Fe2Co4InSb (R-3m)

The starting structure is that of Co2FeSi (Fm-3m), with Si replaced by equal parts of In and Sb in one ordered arrangement.

Structure relaxed by PBE in a DFT program. Relaxed separately: the machine-learned potential MACE-MPA-0.

Computing times, on virtual CPUs of a shared Intel Xeon (Granite Rapids) server
Method | k-points | One run
PBE | 9×9×9 | 3.5 min on 2 CPUs
MACE-MPA-0 | n/a | under 1 s on 1 CPU
One run is the wall time to compute the 8-atom cell from scratch, at fixed geometry with those k-points, plus any analysis of its bands, orbitals and charges, which differs between methods.

The density of states is a broadened average over interpolated bands, and can be 20% or more from the value at the Fermi level itself. The orbitals' densities at the program's own Fermi level add up to more than the PBE density of states. Two such values in three are over 10% too low, and some by half. Bulk Fe2Co4InSb was computed with parallel spins. At its relaxed geometry under PBE, one antiparallel start ends about 35 meV per magnetic atom higher, and no other order was tried. The k-mesh alone can make changes of about 3% in the density of states, so its trend here is hardly resolved.

Property | PBE | MACE-MPA-0
Formation energy (eV/atom) | 0.052 | 0.049
Spin moment per atom (μB) | 1.42 | n/a
Volume per atom (Å³) | 13.48 | 13.26
Bulk modulus (GPa) | 156 | 181
Density of states at E_F (states/eV per atom) | 0.69 | n/a
Shear modulus (GPa) | 57 | 58
Highest phonon at Γ (cm⁻¹) | 235 | 229

It has no band gap in PBE, and the states at the Fermi level are mainly Co d and Fe d.

At 0 K, PBE finds no imaginary vibration at the zone centre. In PBE it is unstable against its elements.

The crystal is trigonal, R-3m (No. 166, hexagonal axes), with a = 4.242 Å, c = 20.762 Å. Its sites are Fe 6c (0, 0, 0.2532); Co 6c (0, 0, 0.3771), 6c (0, 0, 0.1277); In 3a (0, 0, 0); Sb 3b (0, 0, 1/2).